Computed properties of Sc2GeSb (R-3m)

Sc2GeSb was built from Sc2SnAs (R-3m) by replacing As by Sb, then replacing Sn by Ge.

The geometry is from r2SCAN (our DFT code, 500 eV cutoff) under symmetry constraints. Values from the hybrid HSE06 (our DFT code), PBEsol (our DFT code) and the machine-learned potential MACE-MPA-0 follow a separate relaxation.

Computing times, on virtual CPUs of a shared AMD EPYC server
Method | k-points | One run
r2SCAN (our DFT code) | 11×11×11 | 45 s on 1 CPU
PBEsol (our DFT code) | 11×11×11 | 28 s on 1 CPU
r2SCAN+rVV10 (our DFT code) | 11×11×11 | 27 s on 1 CPU
OFR2 (VASP) | 11×11×11 | not given
HSE06 (our DFT code) | 9×9×9 | 29 s on 6 CPUs
MACE-MPA-0 | n/a | under 1 s on 1 CPU
One run is the wall time to compute the 4-atom cell from scratch, at fixed geometry with those k-points, plus any analysis of its bands, orbitals and charges, which differs between methods.

The Fermi velocity is from interpolated bands, which at times puts it 10 to 20% too low. HSE06 tends to make a metal's bands too wide and its moments too large, so a GGA is often nearer to measurement. The density of states is a broadened average over interpolated bands, and can be 20% or more from the value at the Fermi level itself.

The crystal is trigonal (R-3m). Its primitive cell in fractional coordinates:
a, b, c = 3.943, 3.943, 7.236 Å; α, β, γ = 105.81°, 90°, 60°
Sc 0.2567 0.4866 0.2299
Sc 0.7433 0.5134 0.7701
Sb 0.5 0 0.5
Ge 0 0 0

Property | r2SCAN | HSE06 | PBEsol | MACE-MPA-0
Formation energy (eV/atom) | −0.878 | −0.856 | −0.792 | −0.741
Volume per atom (Å³) | 23.12 | 23.03 | 22.24 | 23.29
Bulk modulus (GPa) | n/a | 75 | 75 | 64
Density of states at E_F (states/eV per atom) | 0.53 | 0.45 | 0.55 | n/a
Highest phonon at Γ (cm⁻¹) | 244 | 252 | 255 | 214
Mean Fermi velocity (10⁵ m/s) | 5.3 | 6.0 | 5.2 | n/a

It has no band gap in r2SCAN, and the states at the Fermi level are mainly Sc d, Ge p and Sb p. It has none in HSE06 either.

At 0 K, r2SCAN finds no imaginary vibration at the zone centre.